Crystal record: CdMg2Sb2 (P-3m1)

CdMg2Sb2 was derived from CaMg2Sb2 (P-3m1) by replacing Ca by Cd.

VASP relaxed the cell in PBE, with PBE PAW potentials (Mg, Cd, Sb), a 500 eV cutoff, Gaussian smearing of 0.1 eV. That geometry also served for r2SCAN (VASP). A copy was also relaxed with the machine-learned potential MACE-MPA-0 and WC (Quantum ESPRESSO).

Computing times, on virtual CPUs of a shared server
Method | k-points | One run
PBE (VASP) | 9×9×5 | not given
WC (Quantum ESPRESSO) | 9×9×5 | 2.6 min on 2 CPUs
r2SCAN (VASP) | 9×9×5 | not given
MACE-MPA-0 | n/a | under 1 s on 1 CPU
One run is the wall time to compute the 5-atom cell from scratch, at fixed geometry with those k-points, plus any analysis of its bands, orbitals and charges, which differs between methods.

A machine-learned potential finds that this structure, once disturbed, distorts and gains at least 39 meV per atom. The density of states is a broadened average over interpolated bands, and can be 20% or more from the value at the Fermi level itself.

The crystal is trigonal (P-3m1). Its primitive cell in JSON:
{"lattice_angstrom": [[4.651, 0.0, 0.0], [-2.3255, 4.0279, 0.0], [0.0, 0.0, 7.3539]], "species": ["Mg", "Mg", "Cd", "Sb", "Sb"], "fractional": [[0.6667, 0.3333, 0.3673], [0.3333, 0.6667, 0.6327], [0.0, 0.0, 0.0], [0.3333, 0.6667, 0.2305], [0.6667, 0.3333, 0.7695]]}

Method | Formation energy (eV/atom) | Volume per atom (Å³) | Density of states at E_F (states/eV per atom) | Highest phonon at Γ (cm⁻¹)
PBE | −0.199 | 27.55 | 0.20 | n/a
MACE-MPA-0 | −0.203 | 27.92 | n/a | 223
r2SCAN | n/a | n/a | 0.10 | n/a
WC | −0.198 | 26.30 | 0.18 | n/a

It has no band gap in PBE, and the states at the Fermi level are mainly Sb p.

At 0 K, local-orbital PW91 in the program SIESTA finds no imaginary vibration at the zone centre, though MACE-MPA-0 finds almost no stiffness against one strain.